Relaxed structures: Fe3Pt

The outermost plane of Fe on both faces of a (111) film of Fe3Pt was replaced by Mn, Ni or Cu. The film has 16 atoms in its cell. They relaxed, at the in-plane lattice that an earlier step gave it.

A (111) film of Fe3Pt, about 9 Å thick, with Cu for the outermost Fe, spin-polarized, relaxed in PBE (VASP):
16
Lattice="5.2856 0 0 -2.6428 4.5775 0 0 0 19.4676" pbc="T T F"
Cu 0 1.55 6.49
Pt 2.643 1.526 6.534
Cu -1.301 3.803 6.49
Cu 1.301 3.803 6.49
Fe -1.321 2.289 8.626
Fe 1.321 2.289 8.626
Fe 0 4.576 8.626
Pt 0 0 8.687
Fe 1.321 0.762 10.841
Fe 3.965 0.762 10.841
Pt 0 3.052 10.78
Fe 2.643 3.053 10.841
Pt 2.643 1.526 12.934
Cu 0 1.502 12.978
Cu -1.342 3.827 12.978
Cu 1.342 3.827 12.978
